Relaxed structures: Nb2PtPdSi2

Biaxial strain was applied to Nb2PtPdSi2 in the (001) plane. Positive strain is tensile. Indices refer to the conventional cell of the ordered crystal (Pmn21). The atoms and the rest of the lattice relaxed, so that the only stress is the imposed one.

Nb2PtPdSi2 (Pmn21), relaxed in PBEsol (VASP):
{"group": "Pmn2_1", "cell": {"a": 3.784, "b": 6.398, "c": 7.378}, "sites": [["Nb", "2a", 0, 0.2762, 0.666], ["Nb", "2a", 0, 0.7779, 0.8337], ["Pd", "2a", 0, 0.8994, 0.4365], ["Pt", "2a", 0, 0.4009, 0.0632], ["Si", "2a", 0, 0.0184, 0.128], ["Si", "2a", 0, 0.5176, 0.3725]]}

Nb2PtPdSi2 (Pmn21), +1% biaxial strain in the (001) plane, relaxed in PBEsol (VASP):
{"group": "Pmn2_1", "cell": {"a": 3.822, "b": 6.462, "c": 7.316}, "sites": [["Nb", "2a", 0, 0.2755, 0.6667], ["Nb", "2a", 0, 0.7776, 0.833], ["Pd", "2a", 0, 0.8993, 0.4374], ["Pt", "2a", 0, 0.4012, 0.0623], ["Si", "2a", 0, 0.0185, 0.1271], ["Si", "2a", 0, 0.5174, 0.3734]]}

Nb2PtPdSi2 (Pmn21), +2% biaxial strain in the (001) plane, relaxed in PBEsol (VASP):
{"group": "Pmn2_1", "cell": {"a": 3.86, "b": 6.526, "c": 7.259}, "sites": [["Nb", "2a", 0, 0.2748, 0.6673], ["Nb", "2a", 0, 0.7772, 0.8324], ["Pd", "2a", 0, 0.8993, 0.4382], ["Pt", "2a", 0, 0.4017, 0.0615], ["Si", "2a", 0, 0.0188, 0.1261], ["Si", "2a", 0, 0.5174, 0.3744]]}

Nb2PtPdSi2 (Pmn21), +3% biaxial strain in the (001) plane, relaxed in PBEsol (VASP):
{"group": "Pmn2_1", "cell": {"a": 3.897, "b": 6.59, "c": 7.206}, "sites": [["Nb", "2a", 0, 0.2741, 0.6678], ["Nb", "2a", 0, 0.7767, 0.832], ["Pd", "2a", 0, 0.8994, 0.4388], ["Pt", "2a", 0, 0.4021, 0.0608], ["Si", "2a", 0, 0.0193, 0.125], ["Si", "2a", 0, 0.5175, 0.3755]]}

Nb2PtPdSi2 (Pmn21), +3% biaxial strain in the (001) plane, other dimensions held, relaxed in PBEsol (VASP):
{"group": "Pmn2_1", "cell": {"a": 3.897, "b": 6.59, "c": 7.378}, "sites": [["Nb", "2a", 0, 0.275, 0.6663], ["Nb", "2a", 0, 0.7769, 0.8334], ["Pd", "2a", 0, 0.8998, 0.4374], ["Pt", "2a", 0, 0.4026, 0.0624], ["Si", "2a", 0, 0.02, 0.126], ["Si", "2a", 0, 0.5184, 0.3745]]}
